Relaxed structures: BiSbS2I2

Sheets with different numbers of (010) layers were taken from layered BiSbS2I2, stacked as in the bulk. Indices refer to the conventional cell of the ordered crystal (Pmn21). Each sheet stands free in vacuum, and its atoms and in-plane lattice relaxed.

BiSbS2I2 (Pmn21), relaxed in r2SCAN+D3(BJ) (VASP):
{"group": "Pmn2_1", "cell": {"a": 4.119, "b": 8.609, "c": 10.35}, "sites": [["Bi", "2a", 0, 0.1165, 0.6288], ["I", "2a", 0, 0.2379, 0.1715], ["I", "2a", 0, 0.7397, 0.3258], ["S", "2a", 0, 0.4017, 0.5417], ["S", "2a", 0, 0.9115, 0.9511], ["Sb", "2a", 0, 0.6374, 0.881]]}

BiSbS2I2 (Pmn21), relaxed in rev-vdW-DF2 (VASP):
{"group": "Pmn2_1", "cell": {"a": 4.124, "b": 8.534, "c": 10.289}, "sites": [["Bi", "2a", 0, 0.1102, 0.6283], ["I", "2a", 0, 0.2399, 0.1686], ["I", "2a", 0, 0.7391, 0.3278], ["S", "2a", 0, 0.4045, 0.5459], ["S", "2a", 0, 0.9131, 0.9477], ["Sb", "2a", 0, 0.6305, 0.8817]]}

A sheet of BiSbS2I2 (Pmn21), 1 layer, relaxed in r2SCAN+D3(BJ) (VASP):
12
Lattice="4.1162 0 0 0 10.4685 0 0 0 19.9034" pbc="T T F"
S 0 4.852 6.465
Sb 2.058 6.485 6.918
I 2.058 1.869 7.616
I 0 8.69 7.955
Bi 0 3.81 8.884
S 2.058 5.7 9.217
S 0 0.466 10.687
Bi 2.058 9.044 11.019
I 2.058 3.456 11.949
I 0 7.103 12.287
Sb 0 1.25 12.985
S 2.058 10.086 13.438

A sheet of BiSbS2I2 (Pmn21), 1 layer, relaxed in rev-vdW-DF2 (VASP):
12
Lattice="4.1165 0 0 0 10.3944 0 0 0 19.9034" pbc="T T F"
S 0 4.776 6.483
Sb 2.058 6.425 6.909
I 2.058 1.846 7.64
I 0 8.673 7.962
Bi 0 3.772 8.965
S 2.058 5.692 9.252
S 0 0.495 10.652
Bi 2.058 8.969 10.938
I 2.058 3.476 11.941
I 0 7.043 12.264
Sb 0 1.228 12.995
S 2.058 9.973 13.42

A sheet of BiSbS2I2 (Pmn21), 2 layers, relaxed in r2SCAN+D3(BJ) (VASP):
24
Lattice="4.1176 0 0 0 10.4209 0 0 0 28.4319" pbc="T T F"
S 0 4.782 6.443
Sb 2.059 6.415 6.886
I 2.059 1.812 7.6
I 0 8.63 7.901
Bi 0 3.755 8.869
S 2.059 5.643 9.189
S 0 0.542 10.681
Bi 2.059 9.121 10.928
I 2.059 3.438 11.95
I 0 7.082 12.165
Sb 0 1.275 13.039
S 2.059 10.031 13.38
S 0 4.821 15.052
Sb 2.059 6.485 15.393
I 2.059 1.871 16.267
I 0 8.649 16.482
Bi 0 3.91 17.504
S 2.059 5.752 17.751
S 0 0.433 19.243
Bi 2.059 8.965 19.563
I 2.059 3.42 20.531
I 0 7.023 20.832
Sb 0 1.204 21.546
S 2.059 9.992 21.989

A sheet of BiSbS2I2 (Pmn21), 2 layers, relaxed in rev-vdW-DF2 (VASP):
24
Lattice="4.1215 0 0 0 10.3594 0 0 0 28.4319" pbc="T T F"
S 0 4.714 6.505
Sb 2.061 6.363 6.925
I 2.061 1.791 7.673
I 0 8.618 7.952
Bi 0 3.725 8.99
S 2.061 5.639 9.272
S 0 0.575 10.705
Bi 2.061 9.075 10.899
I 2.061 3.45 11.991
I 0 7.024 12.191
Sb 0 1.257 13.117
S 2.061 9.926 13.414
S 0 4.747 15.018
Sb 2.061 6.437 15.315
I 2.061 1.844 16.241
I 0 8.63 16.441
Bi 0 3.895 17.532
S 2.061 5.755 17.727
S 0 0.46 19.16
Bi 2.061 8.904 19.442
I 2.061 3.438 20.48
I 0 6.97 20.758
Sb 0 1.184 21.507
S 2.061 9.893 21.927
